Relaxed structures: HfWCo

Biaxial strain was applied to HfWCo in the (100) plane. Positive strain is tensile. Indices refer to the conventional cell of the ordered crystal (Fmmm). On the tetragonal axes of the simpler crystal in which Hf and W aren't told apart, (100) is of the type {001}. The atoms and the rest of the lattice relaxed, so that the only stress is the imposed one.

HfWCo (Fmmm), -1.5% biaxial strain in the (100) plane, relaxed in PBEsol (GPAW):
{"group": "Fmmm", "cell": {"a": 4.982, "b": 8.422, "c": 8.509}, "sites": [["Co", "8f", 0.25, 0.25, 0.25], ["Hf", "8i", 0, 0, 0.1624], ["W", "8h", 0, 0.1581, 0.5]]}

HfWCo (Fmmm), -0.75% biaxial strain in the (100) plane, relaxed in PBEsol (GPAW):
{"group": "Fmmm", "cell": {"a": 4.949, "b": 8.486, "c": 8.574}, "sites": [["Co", "8f", 0.25, 0.25, 0.25], ["Hf", "8i", 0, 0, 0.162], ["W", "8h", 0, 0.1585, 0.5]]}

HfWCo (Fmmm), +0.75% biaxial strain in the (100) plane, relaxed in PBEsol (GPAW):
{"group": "Fmmm", "cell": {"a": 4.885, "b": 8.614, "c": 8.703}, "sites": [["Co", "8f", 0.25, 0.25, 0.25], ["Hf", "8i", 0, 0, 0.1611], ["W", "8h", 0, 0.1593, 0.5]]}

HfWCo (Fmmm), +1.5% biaxial strain in the (100) plane, relaxed in PBEsol (GPAW):
{"group": "Fmmm", "cell": {"a": 4.852, "b": 8.679, "c": 8.768}, "sites": [["Co", "8f", 0.25, 0.25, 0.25], ["Hf", "8i", 0, 0, 0.1606], ["W", "8h", 0, 0.1598, 0.5]]}

HfWCo (Fmmm), +1.5% biaxial strain in the (100) plane, other dimensions held, relaxed in PBEsol (GPAW):
{"group": "Fmmm", "cell": {"a": 4.917, "b": 8.679, "c": 8.768}, "sites": [["Co", "8f", 0.25, 0.25, 0.25], ["Hf", "8i", 0, 0, 0.1614], ["W", "8h", 0, 0.1594, 0.5]]}
